Relaxed structures: Ce2ZrO6

Films of Ce2ZrO6 with (10-10) faces were cut to different thicknesses. Each has the bulk's composition, and bare surfaces. Indices refer to the conventional cell of the ordered crystal (P-3m1). On the cubic axes of the simpler crystal in which Zr and Ce aren't told apart, (10-10) is of the type {211}. The in-plane lattice was held at the bulk's, and all atoms relaxed.

The (10-10) surface of Ce2ZrO6 (P-3m1), 6.6 Å film, relaxed in PBE (VASP):
18
Lattice="3.8005 0 0 0 9.1925 0 0 0 18.4856" pbc="T T F"
O 0 4.923 6.488
O 0 0.596 6.705
Ce 0 2.907 6.757
O 1.9 7.201 7.394
O 1.9 2.261 7.482
Zr 1.9 0.017 7.724
Ce 0 6.163 8.328
O 0 3.656 8.905
O 0 8.426 8.851
O 1.9 0.767 9.635
O 1.9 5.537 9.58
Ce 1.9 3.03 10.157
Zr 0 9.175 10.761
O 0 6.932 11.004
O 0 1.991 11.091
Ce 1.9 6.286 11.728
O 1.9 8.596 11.78
O 1.9 4.27 11.997

The (10-10) surface of Ce2ZrO6 (P-3m1), 13.2 Å film, relaxed in PBE (VASP):
36
Lattice="3.8005 0 0 0 9.1925 0 0 0 25.0684" pbc="T T F"
O 0 4.93 6.425
Ce 0 2.935 6.607
O 0 0.624 6.695
O 1.9 2.299 7.432
O 1.9 7.201 7.446
Zr 1.9 0.03 7.751
Ce 0 6.199 8.384
O 0 3.676 8.754
O 0 8.455 8.868
O 1.9 0.796 9.638
O 1.9 5.452 9.594
Ce 1.9 3.055 9.847
Zr 0 9.149 10.89
O 0 2.103 11.02
O 0 6.97 10.986
O 1.9 8.668 11.809
O 1.9 3.871 11.922
Ce 1.9 6.204 11.914
O 0 5.321 13.147
Ce 0 2.988 13.154
O 0 0.525 13.259
O 1.9 7.09 14.049
O 1.9 2.223 14.082
Zr 1.9 0.044 14.178
Ce 0 6.138 15.222
O 0 8.397 15.43
O 0 3.74 15.474
O 1.9 0.738 16.2
O 1.9 5.516 16.314
Ce 1.9 2.993 16.684
Zr 0 9.163 17.318
O 0 1.991 17.622
O 0 6.893 17.636
O 1.9 8.569 18.373
Ce 1.9 6.257 18.461
O 1.9 4.263 18.643
